MgCoMn4O8 (F222)

The starting structure is that of MgMn5O8 (I-4m2), with the Mn on one of its sites replaced by Co.

Method
VASP relaxed the atoms and the lattice in PBE+U, with PBE PAW potentials (O, Mg, Mn_pv, Co), a 520 eV cutoff, Gaussian smearing of 0.05 eV, U = 3.9 eV on Mn d, U = 3.32 eV on Co d and 5×5×5 k-points along the computed cell's own vectors. r2SCAN was run once at that geometry, with no U, from the same starting spins. The spins are collinear and spin–orbit coupling is left out, so no moment has an orbital part. An atom's moment is the part within a sphere round it, so the atoms' moments needn't add up to the cell's. In a test, such moments on V to Ni lay typically 0.2 to 0.4 μB from measured ordered moments. In a test, a search of spin orders like the one below ended with antiparallel spins for three in four known antiferromagnets, and with parallel ones for seven in eight ferromagnets.

Computing times, on virtual CPUs of a shared server
Method | k-points | Work | Runs | Total CPU time
PBE+U (VASP) | 5×5×5 | 1 cell of 14 atoms, relaxed | 12 | 2.1 h
r2SCAN (VASP) | 5×5×5 | 1 cell of 14 atoms, fixed geometry | 1 | 43 min
A total includes any relaxation, mostly from another method's geometry, and further runs for band edges, spin states, other properties or references, whose cells and meshes can differ.

The relaxed crystal lies within 0.1 Å of the higher symmetry I-4m2. In a test of crystals so near a higher symmetry, about one in twenty had stopped over 1 meV per atom short of its minimum. The PBE+U formation energy is against the pure elements, each relaxed by the same method but with no U on Mn or Co. It includes the fitted corrections of Wang et al. (2021) that the Materials Project uses: −0.687 eV for each O, −1.668 eV for each Mn and −1.638 eV for each Co. In a test on known compounds, such values lay typically 0.05 eV per atom from measured enthalpies, and over 0.18 in one case of ten. It doesn't show whether the crystal is stable against other compounds.

Results
Property | Method and value
Net spin moment of the 14-atom cell | PBE+U gives 3.00 μB, r2SCAN gives 3.00 μB
Formation energy | PBE+U gives −2.098 eV/atom
Volume | PBE+U gives 11.30 Å³ per atom

In PBE+U the state given has antiparallel spins that don't cancel, and a gap at the computed k-points. Its spins started with sizes of 5 μB on Mn and 4 μB on Co. The crystal was first relaxed from a start with parallel spins, and two other patterns of signs were then tried at that geometry. The lower lay 42 meV per atom of Co or Mn below the first state, so it was relaxed in its turn and is the one given. The first had parallel spins, with a net moment of 19.00 μB for this cell. An order that wasn't tried may lie lower. The relaxation kept the symmetry of the atoms and their starting spins. Any distortions of under 0.02 Å were then averaged out. The crystal started in the space group I-4m2 and ended in F222. That change may belong to this one state at 0 K, and need not be seen in a sample.

Structure
The crystal is orthorhombic (F222). Its 14-atom cell in POSCAR format:
MgCoMn4O8
1.0
-2.9122 2.9122 4.7004
2.9122 -2.9122 4.7004
2.8889 2.8889 -4.7004
O Mg Mn Co
8 1 4 1
Direct
0.8473 0.6215 0.2273
0.8563 0.1301 0.7278
0.8699 0.1437 0.2722
0.8716 0.5978 0.7278
0.3785 0.1527 0.7727
0.38 0.6057 0.2273
0.3943 0.62 0.7727
0.4022 0.1284 0.2722
0.25 0.75 0.5
0.1265 0.376 0.7504
0.6256 0.3761 0.2496
0.6239 0.3744 0.7504
0.624 0.8735 0.2496
0 0 0

Spin moments in μB, in the same order of atoms:
PBE+U: −0.04 0.07 0.00 0.07 0.04 −0.04 0.04 0.00 0.00 3.86 −3.83 3.86 −3.83 2.69
r2SCAN: −0.05 0.09 0.01 0.09 0.05 −0.05 0.05 0.01 0.00 3.73 −3.70 3.73 −3.70 2.63